Tetragonal RbCd2Zn2As3 from first principles

This crystal was modelled from CsMg2Zn2As3 (P-4m2) by replacing Cs by Rb, then replacing Mg by Cd.

We optimised the atoms and lattice with plane-wave r2SCAN in VASP, keeping the symmetry. We then ran the hybrid HSE06 (VASP) on the result. For comparison we relaxed it with PBEsol (VASP) and the machine-learned potential PET-OMat-S.

Computing times, on virtual CPUs of a shared Intel Xeon server
Method | k-points | One run
r2SCAN (VASP) | 9×9×4 | not given
r2SCAN (GPAW) | 9×9×4 | 3.9 min on 8 CPUs
PBEsol (VASP) | 9×9×4 | not given
MS2 (GPAW) | 9×9×4 | 5.3 min on 4 CPUs
HSE06 (VASP) | 8×8×4 | not given
PBE0 (VASP) | 4×4×2 | not given
PET-OMat-S | n/a | under 1 s on 1 CPU
One run is the wall time to compute the 8-atom cell from scratch, at fixed geometry with those k-points, plus any analysis of its bands, orbitals and charges, which differs between methods. HSE06 (VASP) takes its exact exchange from every second k-point along each axis. Semilocal runs correct the energies, forces and stresses of PBE0 (VASP) for a coarse k-mesh, and a single run's time leaves them out.

The crystal is tetragonal (P-4m2). Its primitive cell in POSCAR format:
RbCd2Zn2As3
1.0
4.3403 0 0
0 4.3403 0
0 0 10.6496
Cd Zn As Rb
2 2 3 1
Direct
0 0.5 0.3452
0.5 0 0.6548
0 0.5 0.6732
0.5 0 0.3268
0 0 0.5
0.5 0.5 0.2003
0.5 0.5 0.7997
0 0 0

Property | Method and value
Band gap (eV) | r2SCAN gives 0.58, HSE06 gives 1.01, PBEsol gives 0.21
Formation energy (eV/atom) | r2SCAN gives −0.326, PBEsol gives −0.195, PET-OMat-S gives −0.227
Volume per atom (Å³) | r2SCAN gives 25.08, PBEsol gives 24.21, PET-OMat-S gives 25.95
Harmonic-mean electron mass (m_e) | r2SCAN gives 0.217
Harmonic-mean hole mass (m_e) | r2SCAN gives 0.48

In r2SCAN the gap is direct; the valence edge is mainly As p; the conduction edge is mainly Zn s and Cd s. PBE0 typically makes a semiconductor's gap 0.5 eV too wide. The hybrid PBE0 in the program VASP disagrees on the band gap, giving 1.56 eV.

At 0 K, PET-OMat-S finds a vibration that is very soft or unstable.